Ba3Sr2Cr5O15 (Cmmm)

The starting structure is that of Ba5Ti4MoO15 (Cmmm), with Ti replaced by Cr, the Ba on one of its sites replaced by Sr, and Mo replaced by Cr.

Method
VASP relaxed the atoms and the lattice in PBE+U, with PBE PAW potentials (O, Cr_pv, Sr_sv, Ba_sv_GW), a 520 eV cutoff, Gaussian smearing of 0.05 eV, U = 3.7 eV on Cr d and 6×4×4 k-points along the computed cell's own vectors. r2SCAN was run once at that geometry, with no U, from the same starting spins. Its potential for Cr has the 3p shell in the core. The spins are collinear and spin–orbit coupling is left out, so no moment has an orbital part. An atom's moment is the part within a sphere round it, so the atoms' moments needn't add up to the cell's. In a test, such moments on V to Ni lay typically 0.2 to 0.4 μB from measured ordered moments. In a test, a search of spin orders like the one below ended with antiparallel spins for three in four known antiferromagnets, and with parallel ones for seven in eight ferromagnets.

Computing times, on virtual CPUs of a shared Intel Xeon server
Method | k-points | Work | Runs | Total CPU time
PBE+U (VASP) | 6×4×4 | 1 cell of 25 atoms, relaxed | 7 | 22 h
r2SCAN (VASP) | 6×4×4 | 1 cell of 25 atoms, fixed geometry | 1 | 2.6 h
A total includes any relaxation, mostly from another method's geometry, and further runs for band edges, spin states, other properties or references, whose cells and meshes can differ.

In a metal, r2SCAN tends to overstate moments. The PBE+U formation energy is against the pure elements, each relaxed by the same method but with no U on Cr. It includes the fitted corrections of Wang et al. (2021) that the Materials Project uses: −0.687 eV for each O and −1.999 eV for each Cr. In a test on known compounds, such values lay typically 0.05 eV per atom from measured enthalpies, and over 0.18 in one case of ten. It doesn't show whether the crystal is stable against other compounds.

Structure
The crystal is orthorhombic (Cmmm). Its 25-atom cell in fractional coordinates:
a, b, c = 3.906, 5.598, 14.257 Å; α, β, γ = 78.68°, 90°, 90°
O 0 0.6035 0.2981
O 0 0.1968 0.1009
O 0 0.8032 0.8991
O 0 0.3965 0.7019
O 0 0 0.5
O 0 0.5 0.5
O 0 0.0984 0.2981
O 0 0.7023 0.1009
O 0 0.2977 0.8991
O 0 0.9016 0.7019
O 0.5 0.802 0.396
O 0.5 0.4001 0.1998
O 0.5 0 0
O 0.5 0.5999 0.8002
O 0.5 0.198 0.604
Cr 0 0.5997 0.8005
Cr 0 0.1991 0.6018
Cr 0 0.8009 0.3982
Cr 0 0.4003 0.1995
Cr 0 0 0
Sr 0.5 0.9005 0.199
Sr 0.5 0.0995 0.801
Ba 0.5 0.3004 0.3991
Ba 0.5 0.5 0
Ba 0.5 0.6996 0.6009

Spin moments in μB, in the same order of atoms:
PBE+U: −0.07 −0.06 −0.06 −0.07 −0.08 −0.08 −0.07 −0.06 −0.06 −0.07 −0.09 −0.09 −0.09 −0.09 −0.09 2.22 2.22 2.22 2.22 2.22 0.00 0.00 −0.01 −0.01 −0.01
r2SCAN: −0.04 −0.04 −0.04 −0.04 −0.05 −0.05 −0.04 −0.04 −0.04 −0.04 −0.07 −0.07 −0.06 −0.07 −0.07 2.11 2.12 2.12 2.11 2.11 0.00 0.00 −0.01 −0.01 −0.01

Results
Net spin moment of the 25-atom cell: PBE+U gives 10.06 μB, r2SCAN gives 10.00 μB
Formation energy: PBE+U gives −2.534 eV/atom
Volume: PBE+U gives 12.23 Å³ per atom

In PBE+U the state given has parallel spins, and no gap or one of under 0.1 eV. Its spins started with sizes of 4 μB on Cr. The crystal was first relaxed from a start with parallel spins, and two other patterns of signs were then tried at that geometry. The first state is the one given. The nearest other had antiparallel spins that don't cancel, with a net moment of 2.26 μB for this cell, and lay 9 meV per atom of Cr above it. So small a difference leaves the true order open. The relaxation kept the symmetry of the atoms and their starting spins. Any distortions of under 0.02 Å were then averaged out.